Relaxed structures: Mo2STe3

The amount of Fe in Mo2STe3 was varied, by putting it in place of one Mo atom (next to 3 S and 3 Te) in cells of 24 and 12 atoms. In each cell the atoms and the lattice relaxed.

Fe substituting for Mo (next to 3 S and 3 Te) in Mo2STe3 (P3m1), 12.5% Fe, spin-polarized, relaxed in rev-vdW-DF2 (VASP):
{"group": "P3m1", "cell": {"a": 6.898, "c": 13.496}, "sites": [["Fe", "1a", 0, 0, 0.2352], ["Mo", "1b", "1/3", "2/3", 0.7586], ["Mo", "3d", 0.3334, 0.1667, 0.7578], ["Mo", "3d", 0.5001, 0.0002, 0.2275], ["S", "1b", "1/3", "2/3", 0.1213], ["S", "3d", 0.3195, 0.1597, 0.1307], ["Te", "1a", 0, 0, 0.6212], ["Te", "1a", 0, 0, 0.8948], ["Te", "1b", "1/3", "2/3", 0.3664], ["Te", "3d", 0.0007, 0.5003, 0.6213], ["Te", "3d", 0.3335, 0.1668, 0.3683], ["Te", "3d", 0.5004, 0.0008, 0.8953]]}
